Relaxed structures: PtAl

One point defect at a time was put into PtAl: Pt vacancy; B interstitial. The perfect cell has 32 atoms. Its lattice was held, and the atoms relaxed.

A neutral B interstitial in PtAl (P213), 32-atom cell, relaxed in r2SCAN (VASP):
{"group": "R3", "cell": {"a": 13.795, "c": 8.448}, "sites": [["Al", "3a", 0, 0, 0.8552], ["Al", "9b", 0.0006, 0.5012, 0.8404], ["Al", "9b", 0.0194, 0.3857, 0.3853], ["Al", "9b", 0.0251, 0.8668, 0.3779], ["Al", "9b", 0.036, 0.816, 0.7162], ["Al", "9b", 0.1897, 0.719, 0.7205], ["B", "3a", 0, 0, 0.4599], ["Pt", "3a", 0, 0, 0.1906], ["Pt", "9b", 0.0471, 0.6996, 0.9416], ["Pt", "9b", 0.0526, 0.1955, 0.9477], ["Pt", "9b", 0.1378, 0.0281, 0.6092], ["Pt", "9b", 0.1417, 0.4455, 0.946], ["Pt", "9b", 0.1668, 0.3393, 0.4902]]}

A neutral B interstitial in PtAl (P213), 32-atom cell, relaxed in PBEsol (VASP):
{"group": "R3", "cell": {"a": 13.768, "c": 8.431}, "sites": [["Al", "3a", 0, 0, 0.8547], ["Al", "9b", 0.0006, 0.5011, 0.8403], ["Al", "9b", 0.0192, 0.3856, 0.3852], ["Al", "9b", 0.0251, 0.8668, 0.3781], ["Al", "9b", 0.036, 0.8161, 0.716], ["Al", "9b", 0.19, 0.7189, 0.7205], ["B", "3a", 0, 0, 0.4612], ["Pt", "3a", 0, 0, 0.1905], ["Pt", "9b", 0.0467, 0.6999, 0.9416], ["Pt", "9b", 0.0523, 0.196, 0.9479], ["Pt", "9b", 0.1377, 0.027, 0.6095], ["Pt", "9b", 0.1426, 0.4461, 0.9465], ["Pt", "9b", 0.1671, 0.3398, 0.4893]]}
